Relaxed structures: ScHfGe4

Films of ScHfGe4 were cut with (010) or (110) faces. Each has the bulk's composition, and bare surfaces. Indices refer to the conventional cell of the ordered crystal (Amm2). The in-plane lattice was held at the bulk's, and all atoms relaxed.

ScHfGe4 (Amm2), relaxed in r2SCAN:
{"group": "Amm2", "cell": {"a": 3.755, "b": 3.811, "c": 15.148}, "sites": [["Ge", "2a", 0, 0, 0.3555], ["Ge", "2a", 0, 0, 0.6627], ["Ge", "2b", 0.5, 0, 0.5496], ["Ge", "2b", 0.5, 0, 0.8535], ["Hf", "2b", 0.5, 0, 0.2113], ["Sc", "2a", 0, 0, 0]]}

ScHfGe4 (Amm2), relaxed in PBEsol:
{"group": "Amm2", "cell": {"a": 3.755, "b": 3.799, "c": 14.746}, "sites": [["Ge", "2a", 0, 0, 0.3554], ["Ge", "2a", 0, 0, 0.6645], ["Ge", "2b", 0.5, 0, 0.5453], ["Ge", "2b", 0.5, 0, 0.8552], ["Hf", "2b", 0.5, 0, 0.2095], ["Sc", "2a", 0, 0, 0.0027]]}

The (010) surface of ScHfGe4 (Amm2), 11.4 Å film, relaxed in r2SCAN:
36
Lattice="15.1482 0 0 0 3.7545 0 0 0 22.4973" pbc="T T F"
Ge 12.624 0 6.307
Ge 14.176 1.877 6.311
Ge 2.454 0 6.481
Ge 9.658 1.877 6.518
Sc 7.486 0 6.573
Hf 4.491 1.877 6.696
Sc 0.04 0 8.23
Ge 9.705 0 8.306
Ge 2.258 1.877 8.273
Hf 11.874 1.877 8.317
Ge 5.155 0 8.502
Ge 6.938 1.877 8.464
Ge 14.385 1.877 10.144
Ge 12.673 0 10.177
Ge 2.222 0 10.288
Sc 7.546 0 10.419
Hf 4.427 1.877 10.378
Ge 9.77 1.877 10.358
Sc 15.12 0 12.079
Ge 2.195 1.877 12.14
Hf 12.001 1.877 12.119
Ge 9.796 0 12.209
Ge 5.099 0 12.32
Ge 6.81 1.877 12.354
Ge 12.729 0 13.995
Ge 14.512 1.877 14.033
Ge 2.131 0 14.192
Hf 4.3 1.877 14.18
Ge 9.832 1.877 14.225
Sc 7.614 0 14.267
Hf 12.066 1.877 15.801
Sc 15.06 0 15.924
Ge 10.029 0 16.017
Ge 2.084 1.877 15.98
Ge 5.049 0 16.19
Ge 6.602 1.877 16.186

The (010) surface of ScHfGe4 (Amm2), 11.4 Å film, relaxed in PBEsol:
36
Lattice="14.7447 0 0 0 3.7555 0 0 0 22.4973" pbc="T T F"
Ge 12.187 0 6.328
Ge 13.815 1.878 6.326
Ge 2.315 0 6.485
Sc 7.293 0 6.543
Ge 9.472 1.878 6.503
Hf 4.364 1.878 6.667
Ge 9.494 0 8.316
Sc 14.704 0 8.27
Ge 2.142 1.878 8.288
Ge 6.811 1.878 8.421
Hf 11.637 1.878 8.391
Ge 4.985 0 8.457
Ge 12.329 0 10.247
Ge 14.084 1.878 10.206
Ge 2.156 0 10.287
Hf 4.331 1.878 10.334
Ge 9.506 1.878 10.346
Sc 7.329 0 10.373
Sc 14.701 0 12.124
Ge 9.529 0 12.21
Ge 2.134 1.878 12.151
Hf 11.703 1.878 12.164
Ge 4.957 0 12.25
Ge 6.712 1.878 12.291
Ge 12.357 0 14.04
Hf 4.264 1.878 14.106
Ge 14.183 1.878 14.076
Ge 2.122 0 14.182
Sc 7.331 0 14.227
Ge 9.515 1.878 14.21
Hf 11.737 1.878 15.831
Ge 9.688 0 16.012
Sc 14.665 0 15.955
Ge 2.1 1.878 15.994
Ge 4.815 0 16.169
Ge 6.443 1.878 16.171

The (110) surface of ScHfGe4 (Amm2), 8.0 Å film, relaxed in r2SCAN:
36
Lattice="15.1482 0 0 0 5.3496 0 0 0 19.6759" pbc="T T F"
Ge 12.656 1.38 6.368
Ge 6.581 4.129 6.429
Sc 7.467 1.431 6.649
Ge 2.342 1.473 6.689
Hf 12.107 4.034 6.721
Ge 2.065 4.186 6.791
Ge 14.549 5.331 7.403
Ge 4.885 2.668 7.473
Ge 9.825 0.008 7.596
Ge 9.859 2.67 7.561
Sc 15.131 2.624 7.809
Hf 4.415 0.005 7.864
Hf 12.002 1.446 9.208
Ge 6.74 1.483 9.201
Sc 7.568 4.107 9.172
Ge 12.808 4.151 9.222
Ge 2.211 1.389 9.315
Ge 2.246 4.065 9.378
Ge 9.82 0.057 10.298
Ge 9.785 2.734 10.361
Sc 15.142 0.016 10.504
Ge 14.314 2.639 10.475
Hf 4.428 2.676 10.468
Ge 5.233 5.321 10.454
Hf 11.989 4.117 11.812
Sc 7.557 1.498 11.867
Ge 2.284 1.453 12.115
Ge 2.251 4.115 12.08
Ge 12.459 1.455 12.203
Ge 6.975 4.141 12.273
Ge 9.639 5.286 12.885
Hf 4.533 0.088 12.954
Ge 9.916 2.65 12.987
Sc 15.041 2.692 13.027
Ge 14.155 5.343 13.247
Ge 5.082 2.743 13.308

The (110) surface of ScHfGe4 (Amm2), 8.0 Å film, relaxed in PBEsol:
36
Lattice="14.7447 0 0 0 5.3421 0 0 0 19.6759" pbc="T T F"
Ge 12.283 1.401 6.39
Ge 6.493 4.118 6.435
Sc 7.243 1.418 6.623
Ge 2.198 1.415 6.741
Hf 11.796 4.059 6.703
Ge 2.072 4.103 6.803
Ge 14.23 0.01 7.44
Ge 4.758 2.679 7.522
Ge 9.598 2.646 7.554
Ge 9.529 5.337 7.562
Sc 14.686 2.661 7.81
Hf 4.312 0.013 7.868
Hf 11.724 1.426 9.214
Ge 6.65 1.456 9.198
Sc 7.303 4.089 9.198
Ge 12.401 4.116 9.217
Ge 2.135 1.392 9.354
Ge 2.171 4.066 9.391
Ge 9.543 0.051 10.284
Ge 9.507 2.724 10.322
Ge 5.028 0.001 10.459
Sc 14.675 0.027 10.478
Hf 4.351 2.691 10.462
Ge 14.023 2.661 10.478
Hf 11.684 4.103 11.808
Sc 7.314 1.455 11.866
Ge 2.226 1.47 12.122
Ge 2.157 4.122 12.114
Ge 12.13 1.438 12.154
Ge 6.857 4.107 12.236
Ge 9.445 0.014 12.873
Ge 9.57 2.702 12.935
Hf 4.424 0.058 12.973
Sc 14.615 2.698 13.053
Ge 13.866 5.341 13.241
Ge 4.911 2.716 13.286
